Relaxed structures: Ca2AuZn3

In Ca2AuZn3, a fraction x of the Ca atoms was replaced by Sr. Every composition used one cell of 12 atoms with 4 of these sites, and the atoms and the lattice relaxed.

Ca2AuZn3 (Cm), relaxed in PBEsol (Quantum ESPRESSO):
{"group": "Cm", "cell": {"a": 10.355, "b": 4.489, "c": 7.195, "beta": 133.38}, "sites": [["Au", "2a", 0.3859, 0, 0.5866], ["Ca", "2a", 0.0987, 0, 0.603], ["Ca", "2a", 0.495, 0.5, 0.9949], ["Zn", "2a", 0.2051, 0.5, 0.3954], ["Zn", "2a", 0.2165, 0.5, 0.0329], ["Zn", "2a", 0.3816, 0, 0.199]]}

SrCa3Au2Zn6 (Pm), relaxed in PBEsol (Quantum ESPRESSO):
{"group": "Pm", "cell": {"a": 7.295, "b": 4.533, "c": 7.56, "beta": 90.65}, "sites": [["Au", "1a", 0.7969, 0, 0.3905], ["Au", "1b", 0.3068, 0.5, 0.8829], ["Ca", "1a", 0.4962, 0, 0.1013], ["Ca", "1b", 0.5, 0.5, 0.4954], ["Ca", "1b", 0.996, 0.5, 0.5928], ["Sr", "1a", 0.9998, 0, 0.9905], ["Zn", "1a", 0.1825, 0, 0.3841], ["Zn", "1a", 0.314, 0, 0.7018], ["Zn", "1a", 0.674, 0, 0.7155], ["Zn", "1b", 0.1904, 0.5, 0.2185], ["Zn", "1b", 0.6788, 0.5, 0.8811], ["Zn", "1b", 0.8063, 0.5, 0.2114]]}

SrCaAuZn3 (Cm), relaxed in r2SCAN (VASP):
{"group": "Cm", "cell": {"a": 10.655, "b": 4.636, "c": 7.508, "beta": 134.1}, "sites": [["Au", "2a", 0.3879, 0, 0.5839], ["Ca", "2a", 0.0941, 0, 0.5982], ["Sr", "2a", 0.4903, 0.5, 0.9906], ["Zn", "2a", 0.2087, 0.5, 0.3954], ["Zn", "2a", 0.2178, 0.5, 0.0387], ["Zn", "2a", 0.3842, 0, 0.2052]]}

SrCaAuZn3 (Cm), relaxed in PBEsol (Quantum ESPRESSO):
{"group": "Cm", "cell": {"a": 10.511, "b": 4.589, "c": 7.377, "beta": 133.81}, "sites": [["Au", "2a", 0.3883, 0, 0.5833], ["Ca", "2a", 0.0959, 0, 0.5995], ["Sr", "2a", 0.4894, 0.5, 0.9899], ["Zn", "2a", 0.2081, 0.5, 0.3952], ["Zn", "2a", 0.217, 0.5, 0.038], ["Zn", "2a", 0.3843, 0, 0.2061]]}

Sr3CaAu2Zn6 (Pm), relaxed in PBEsol (Quantum ESPRESSO):
{"group": "Pm", "cell": {"a": 7.458, "b": 4.607, "c": 7.686, "beta": 90.42}, "sites": [["Au", "1a", 0.6832, 0, 0.6194], ["Au", "1b", 0.1937, 0.5, 0.1115], ["Ca", "1a", 0.4906, 0, 0.0006], ["Sr", "1a", 0.9944, 0, 0.9019], ["Sr", "1b", 0.4941, 0.5, 0.3961], ["Sr", "1b", 0.991, 0.5, 0.5052], ["Zn", "1a", 0.1801, 0, 0.2876], ["Zn", "1a", 0.3138, 0, 0.6233], ["Zn", "1a", 0.8031, 0, 0.2834], ["Zn", "1b", 0.3176, 0.5, 0.7883], ["Zn", "1b", 0.6725, 0.5, 0.7988], ["Zn", "1b", 0.8077, 0.5, 0.1181]]}

Sr2AuZn3 (Imm2), relaxed in PBEsol (Quantum ESPRESSO):
{"group": "Imm2", "cell": {"a": 4.492, "b": 8.292, "c": 7.729}, "sites": [["Au", "2b", 0, 0.5, 0.6194], ["Sr", "4d", 0, 0.2473, 0.9528], ["Zn", "2a", 0, 0, 0.2908], ["Zn", "2a", 0, 0, 0.6211], ["Zn", "2b", 0, 0.5, 0.2804]]}
